Relaxed structures: Fe2PO5

A uniaxial stress strained Fe2PO5 along [110]. Positive strain is tensile. The atoms and the rest of the lattice relaxed, so that the only stress is the imposed one.

Fe2PO5 (I41/amd), -1% uniaxial strain along [110], spin-polarized, relaxed in r2SCAN (VASP):
{"group": "C2/c", "cell": {"a": 7.477, "b": 12.532, "c": 5.323, "beta": 134.6}, "sites": [["Fe", "4a", 0, 0, 0], ["Fe", "4c", 0.25, 0.25, 0], ["O", "4e", 0, 0.1248, 0.75], ["O", "8f", 0.0001, 0.3074, 0.0113], ["O", "8f", 0.2388, 0.4425, 0.4886], ["P", "4e", 0, 0.3749, 0.25]]}

Fe2PO5 (I41/amd), -1% uniaxial strain along [110], spin-polarized, relaxed in PBEsol (Quantum ESPRESSO):
{"group": "C2/c", "cell": {"a": 7.476, "b": 12.507, "c": 5.323, "beta": 134.6}, "sites": [["Fe", "4b", 0, 0.5, 0], ["Fe", "4c", 0.25, 0.25, 0], ["O", "4e", 0, 0.375, 0.75], ["O", "8f", 0.0001, 0.193, 0.0091], ["O", "8f", 0.241, 0.057, 0.4909], ["P", "4e", 0, 0.125, 0.25]]}

Fe2PO5 (I41/amd), -0.5% uniaxial strain along [110], spin-polarized, relaxed in r2SCAN (VASP):
{"group": "Fddd", "origin": 2, "cell": {"a": 7.514, "b": 7.566, "c": 12.513}, "sites": [["Fe", "16c", 0, 0, 0], ["O", "8a", 0.125, 0.125, 0.125], ["O", "32h", 0.0056, 0.0057, 0.6926], ["P", "8b", 0.125, 0.125, 0.625]]}

Fe2PO5 (I41/amd), -0.5% uniaxial strain along [110], spin-polarized, relaxed in PBEsol (Quantum ESPRESSO):
{"group": "Fddd", "origin": 2, "cell": {"a": 7.513, "b": 7.566, "c": 12.487}, "sites": [["Fe", "16c", 0, 0, 0], ["O", "8a", 0.125, 0.125, 0.125], ["O", "32h", 0.0045, 0.0046, 0.693], ["P", "8b", 0.125, 0.125, 0.625]]}

Fe2PO5 (I41/amd), +0.5% uniaxial strain along [110], spin-polarized, relaxed in r2SCAN (VASP):
{"group": "Fddd", "origin": 2, "cell": {"a": 7.538, "b": 7.59, "c": 12.47}, "sites": [["Fe", "16c", 0, 0, 0], ["O", "8a", 0.125, 0.125, 0.125], ["O", "32h", 0.0057, 0.0058, 0.6926], ["P", "8b", 0.125, 0.125, 0.625]]}

Fe2PO5 (I41/amd), +0.5% uniaxial strain along [110], spin-polarized, relaxed in PBEsol (Quantum ESPRESSO):
{"group": "Fddd", "origin": 2, "cell": {"a": 7.536, "b": 7.589, "c": 12.44}, "sites": [["Fe", "16d", 0, 0, 0.5], ["O", "8b", 0.125, 0.125, 0.625], ["O", "32h", 0.0046, 0.0047, 0.1931], ["P", "8a", 0.125, 0.125, 0.125]]}

Fe2PO5 (I41/amd), +1% uniaxial strain along [110], spin-polarized, relaxed in r2SCAN (VASP):
{"group": "Fddd", "origin": 2, "cell": {"a": 7.525, "b": 7.628, "c": 12.448}, "sites": [["Fe", "16d", 0, 0, 0.5], ["O", "8b", 0.125, 0.125, 0.625], ["O", "32h", 0.0057, 0.0059, 0.1927], ["P", "8a", 0.125, 0.125, 0.125]]}

Fe2PO5 (I41/amd), +1% uniaxial strain along [110], spin-polarized, relaxed in PBEsol (Quantum ESPRESSO):
{"group": "Fddd", "origin": 2, "cell": {"a": 7.523, "b": 7.627, "c": 12.421}, "sites": [["Fe", "16d", 0, 0, 0.5], ["O", "8b", 0.125, 0.125, 0.625], ["O", "32h", 0.0046, 0.0048, 0.1931], ["P", "8a", 0.125, 0.125, 0.125]]}

Fe2PO5 (I41/amd), +1% uniaxial strain along [110], other dimensions held, spin-polarized, relaxed in r2SCAN (VASP):
{"group": "Fddd", "origin": 2, "cell": {"a": 7.552, "b": 7.628, "c": 12.491}, "sites": [["Fe", "16d", 0, 0, 0.5], ["O", "8b", 0.125, 0.125, 0.625], ["O", "32h", 0.0058, 0.006, 0.1925], ["P", "8a", 0.125, 0.125, 0.125]]}

Fe2PO5 (I41/amd), +1% uniaxial strain along [110], other dimensions held, spin-polarized, relaxed in PBEsol (Quantum ESPRESSO):
{"group": "Fddd", "origin": 2, "cell": {"a": 7.551, "b": 7.627, "c": 12.463}, "sites": [["Fe", "16c", 0, 0, 0], ["O", "8a", 0.125, 0.125, 0.125], ["O", "32h", 0.0046, 0.0048, 0.6929], ["P", "8b", 0.125, 0.125, 0.625]]}
